Crystal record: Mn3Co4Sn2 (P-3m1)

Mn3Co4Sn2 was modelled from Fe3Co4Ge2 (P-3m1) by replacing Ge by Sn, then replacing Fe by Mn.

Method
We optimised the atoms and lattice with plane-wave PBEsol in our DFT code, keeping the symmetry. We then ran r2SCAN (GPAW) on the result. For comparison we relaxed it with the hybrid HSE06 (our DFT code) and the machine-learned potential PET-OMat-S.

Computing times, on virtual CPUs of a shared AMD EPYC server
Method | k-points | One run
PBEsol (our DFT code) | 9×9×4 | 73 s on 1 CPU
r2SCAN (GPAW) | 9×9×4 | not given
HSE06 (our DFT code) | 9×9×4 | 2 min on 16 CPUs
PET-OMat-S | n/a | under 1 s on 1 CPU
PBEsol+DMFT (w2dynamics) | 12×12×6 | not given
One run is the wall time to compute the 9-atom cell from scratch, at fixed geometry with those k-points, plus any analysis of its bands, orbitals and charges, which differs between methods. DMFT's k-points and times are for primitive cells, which can have fewer atoms, and one run covers its bands and all the iterations of its loop.

The formation energy's elemental references include antiferromagnetic fcc Mn. HSE06 tends to make a metal's bands too wide and its moments too large, so a GGA is often nearer to measurement. The density of states is a broadened average over interpolated bands, and can be 20% or more from the value at the Fermi level itself. Bulk Mn3Co4Sn2 was computed with parallel spins. At its relaxed geometry under PBEsol, the lower of two antiparallel starts ends within 15 meV per magnetic atom, so the true order is left open.

Properties
Formation energy (eV/atom): PBEsol gives −0.027, PET-OMat-S gives −0.049
Spin moment per atom (μB): PBEsol gives 1.44, HSE06 gives 2.11, r2SCAN gives 1.65
Volume per atom (Å³): PBEsol gives 12.78, PET-OMat-S gives 13.50
Bulk modulus (GPa): PET-OMat-S gives 143
Density of states at E_F (states/eV per atom): PBEsol gives 0.47, HSE06 gives 0.32, r2SCAN gives 0.51

It has no band gap in PBEsol, and the states at the Fermi level are mainly Mn d and Co d. It has none in HSE06 either. Dynamical mean-field theory (PBEsol+DMFT in w2dynamics; U = 7.3 eV and J = 0.88 eV on Co d; U = 6 eV and J = 0.76 eV on Mn d) describes the paramagnet at 600 K. Such results depend on U and J. The paramagnet is a bad metal, in which d electrons of Mn scatter too strongly to form quasiparticles, so it has no mass enhancement. It has unscreened d moments of up to 3.5 μB.

Stability
At 0 K, PET-OMat-S finds no imaginary vibration in a supercell of 36 atoms.

Structure
Trigonal, P-3m1 (No. 164), with a = 4.140 Å, c = 7.746 Å
Mn 1a (0, 0, 0), 2d (1/3, 2/3, 0.432)
Co 2c (0, 0, 0.342), 2d (1/3, 2/3, 0.106)
Sn 2d (2/3, 1/3, 0.224)